Relaxed structures: In4PSb3

Films of In4PSb3 with (11-20) faces were cut to different thicknesses. Each has the bulk's composition, and bare surfaces. Indices refer to the conventional cell of the ordered crystal (R3m). On the cubic axes of the simpler crystal in which P and Sb aren't told apart, (11-20) is of the type {110}. The in-plane lattice was held at the bulk's, and all atoms relaxed.

The (11-20) surface of In4PSb3 (R3m), 4.5 Å film, relaxed in r2SCAN:
16
Lattice="15.0227 -0.0013 0 -1.3613 7.7155 0 0 0 15.2487" pbc="T T F"
Sb 0.772 1.662 6.083
Sb 11.632 3.708 6.085
Sb 3.602 7.335 6.117
P 7.64 5.536 6.586
In 3.352 1.649 7.246
In 14.207 3.685 7.266
In 6.147 7.443 7.334
In 10.029 5.624 7.395
In 10.709 1.766 7.853
In 6.828 3.586 7.914
In 2.671 5.507 8.003
In 13.526 7.543 7.983
P 8.32 1.679 8.662
Sb 4.282 3.477 9.132
Sb 0.091 5.52 9.166
Sb 10.952 7.565 9.164

The (11-20) surface of In4PSb3 (R3m), 4.5 Å film, relaxed in PBEsol:
16
Lattice="14.9421 -0.0001 0 -1.3534 7.6706 0 0 0 15.2487" pbc="T T F"
Sb 0.773 1.661 6.085
Sb 11.572 3.682 6.085
Sb 3.584 7.306 6.111
P 7.597 5.5 6.563
In 3.333 1.642 7.265
In 14.128 3.662 7.282
In 6.116 7.398 7.339
In 9.972 5.584 7.399
In 10.649 1.749 7.85
In 6.793 3.563 7.91
In 2.656 5.477 7.984
In 13.451 7.497 7.967
P 8.274 1.664 8.685
Sb 4.261 3.471 9.138
Sb 0.096 5.497 9.164
Sb 10.895 7.517 9.163

The (11-20) surface of In4PSb3 (R3m), 6.7 Å film, relaxed in r2SCAN:
24
Lattice="15.0227 -0.0013 0 -1.3613 7.7155 0 0 0 17.4973" pbc="T T F"
Sb 0.663 1.381 6.126
Sb 3.569 7.182 6.148
Sb 11.444 3.299 6.153
P 7.507 5.366 6.518
In 3.372 1.704 6.838
In 14.164 3.635 6.858
In 9.985 5.57 6.914
In 6.229 7.515 7.043
In 0.122 0.333 8.749
P 8.276 1.649 8.749
In 10.831 2.189 8.749
Sb 4.274 3.573 8.749
In 7.09 4.065 8.749
Sb 0.11 5.524 8.749
In 2.941 6.1 8.749
Sb 10.97 7.476 8.749
In 6.229 7.515 10.454
In 14.164 3.635 10.639
In 9.985 5.57 10.584
In 3.372 1.704 10.659
P 7.507 5.366 10.979
Sb 11.444 3.299 11.344
Sb 3.569 7.182 11.35
Sb 0.663 1.381 11.372

The (11-20) surface of In4PSb3 (R3m), 6.7 Å film, relaxed in PBEsol:
24
Lattice="14.9421 -0.0001 0 -1.3534 7.6706 0 0 0 17.4973" pbc="T T F"
Sb 0.658 1.365 6.133
Sb 11.384 3.27 6.165
Sb 3.549 7.135 6.152
P 7.458 5.324 6.514
In 3.352 1.69 6.867
In 14.089 3.609 6.89
In 9.929 5.529 6.94
In 6.193 7.466 7.065
In 0.127 0.354 8.749
P 8.23 1.647 8.749
In 10.772 2.191 8.749
Sb 4.256 3.568 8.749
In 7.063 4.053 8.749
Sb 0.117 5.509 8.749
In 2.935 6.093 8.749
Sb 10.915 7.443 8.749
In 6.193 7.466 10.432
In 3.352 1.69 10.631
In 14.089 3.609 10.607
In 9.929 5.529 10.557
P 7.458 5.324 10.983
Sb 11.384 3.27 11.333
Sb 3.549 7.135 11.345
Sb 0.658 1.365 11.364

The (11-20) surface of In4PSb3 (R3m), 9.0 Å film, relaxed in r2SCAN:
32
Lattice="15.0227 -0.0013 0 -1.3613 7.7155 0 0 0 19.746" pbc="T T F"
Sb 11.418 3.317 6.048
Sb 0.685 1.389 6.052
Sb 3.615 7.213 6.063
P 7.493 5.368 6.625
In 3.363 1.631 6.95
In 14.106 3.545 6.918
In 9.973 5.504 7.061
In 6.175 7.476 7.24
In 10.798 2.084 8.544
In 2.852 5.933 8.487
In 0.06 0.192 8.555
In 7.055 3.984 8.74
P 8.27 1.609 8.849
Sb 0.062 5.429 8.766
Sb 4.243 3.487 8.861
Sb 10.928 7.411 8.856
Sb 11.609 3.553 10.89
P 7.59 5.467 10.897
Sb 3.563 7.345 10.885
In 7.736 0.126 11.006
Sb 0.743 1.571 10.98
In -0.62 4.05 11.191
In 10.118 5.941 11.202
In 3.533 2.075 11.259
In 6.856 3.618 12.506
In 10.653 1.647 12.685
In 2.683 5.489 12.796
In 13.426 7.402 12.828
P 8.174 1.51 13.121
Sb 4.296 3.355 13.683
Sb 0.005 5.247 13.694
Sb 10.737 7.175 13.698

The (11-20) surface of In4PSb3 (R3m), 9.0 Å film, relaxed in PBEsol:
32
Lattice="14.9421 -0.0001 0 -1.3534 7.6706 0 0 0 19.746" pbc="T T F"
Sb 0.688 1.381 6.063
Sb 11.357 3.298 6.057
Sb 3.599 7.174 6.069
P 7.447 5.331 6.636
In 3.346 1.614 6.992
In 14.026 3.513 6.954
In 9.918 5.464 7.103
In 6.135 7.427 7.275
In 10.741 2.075 8.539
In 2.835 5.904 8.479
In 0.063 0.197 8.555
In 7.021 3.965 8.754
Sb 0.063 5.4 8.781
P 8.227 1.609 8.86
Sb 4.221 3.474 8.886
Sb 10.875 7.374 8.879
Sb 11.551 3.538 10.867
P 7.55 5.444 10.886
Sb 3.545 7.309 10.86
In 7.697 0.13 10.992
Sb 0.74 1.564 10.965
In -0.613 4.032 11.191
In 10.065 5.91 11.207
In 3.512 2.068 11.267
In 6.811 3.592 12.471
In 10.595 1.629 12.643
In 2.669 5.45 12.754
In 13.349 7.349 12.792
P 8.123 1.496 13.11
Sb 4.276 3.339 13.677
Sb 0.011 5.216 13.683
Sb 10.681 7.134 13.689

The (11-20) surface of In4PSb3 (R3m), 11.2 Å film, relaxed in r2SCAN:
40
Lattice="15.0227 -0.0013 0 -1.3613 7.7155 0 0 0 21.9947" pbc="T T F"
Sb 0.662 1.335 6.042
Sb 11.383 3.236 6.084
Sb 3.612 7.161 6.107
P 7.447 5.328 6.681
In 3.351 1.605 6.87
In 14.095 3.509 6.857
In 9.935 5.456 6.988
In 6.164 7.46 7.275
In 0.045 0.173 8.574
In 10.79 2.072 8.628
In 2.869 5.937 8.577
Sb 4.26 3.485 8.726
Sb 0.065 5.424 8.663
Sb 10.917 7.39 8.72
In 7.056 3.991 8.849
P 8.26 1.604 8.893
In 7.758 0.124 10.997
Sb 0.708 1.52 10.997
In 3.488 2.012 10.997
Sb 11.551 3.469 10.997
In -0.671 3.991 10.997
P 7.574 5.427 10.997
In 10.117 5.901 10.997
Sb 3.573 7.294 10.997
P 8.26 1.604 13.102
In 7.056 3.991 13.145
Sb 4.26 3.485 13.268
Sb 0.065 5.424 13.332
Sb 10.917 7.39 13.274
In 0.045 0.173 13.42
In 10.79 2.072 13.367
In 2.869 5.937 13.418
In 6.164 7.46 14.719
In 9.935 5.456 15.006
In 3.351 1.605 15.125
In 14.095 3.509 15.138
P 7.447 5.328 15.314
Sb 11.383 3.236 15.911
Sb 3.612 7.161 15.888
Sb 0.662 1.335 15.952

The (11-20) surface of In4PSb3 (R3m), 11.2 Å film, relaxed in PBEsol:
40
Lattice="14.9421 -0.0001 0 -1.3534 7.6706 0 0 0 21.9947" pbc="T T F"
Sb 0.659 1.32 6.064
Sb 11.323 3.211 6.107
Sb 3.596 7.113 6.127
P 7.395 5.291 6.696
In 3.332 1.585 6.911
In 14.018 3.48 6.899
In 9.877 5.414 7.027
In 6.124 7.414 7.318
In 0.045 0.181 8.587
In 10.733 2.067 8.64
In 2.857 5.912 8.59
Sb 4.24 3.471 8.74
Sb 0.068 5.4 8.678
Sb 10.86 7.352 8.735
P 8.216 1.605 8.91
In 7.023 3.973 8.866
In 7.721 0.125 10.997
Sb 0.704 1.513 10.997
In 3.469 2.003 10.997
Sb 11.491 3.45 10.997
In -0.666 3.973 10.997
P 7.532 5.4 10.997
In 10.063 5.868 10.997
Sb 3.559 7.255 10.997
P 8.216 1.605 13.085
In 7.023 3.973 13.128
Sb 4.24 3.471 13.254
Sb 0.068 5.4 13.317
Sb 10.86 7.352 13.259
In 0.045 0.181 13.408
In 10.733 2.067 13.354
In 2.857 5.912 13.404
In 6.124 7.414 14.677
In 9.877 5.414 14.967
In 3.332 1.585 15.084
In 14.018 3.48 15.095
P 7.395 5.291 15.299
Sb 0.659 1.32 15.931
Sb 11.323 3.211 15.888
Sb 3.596 7.113 15.868
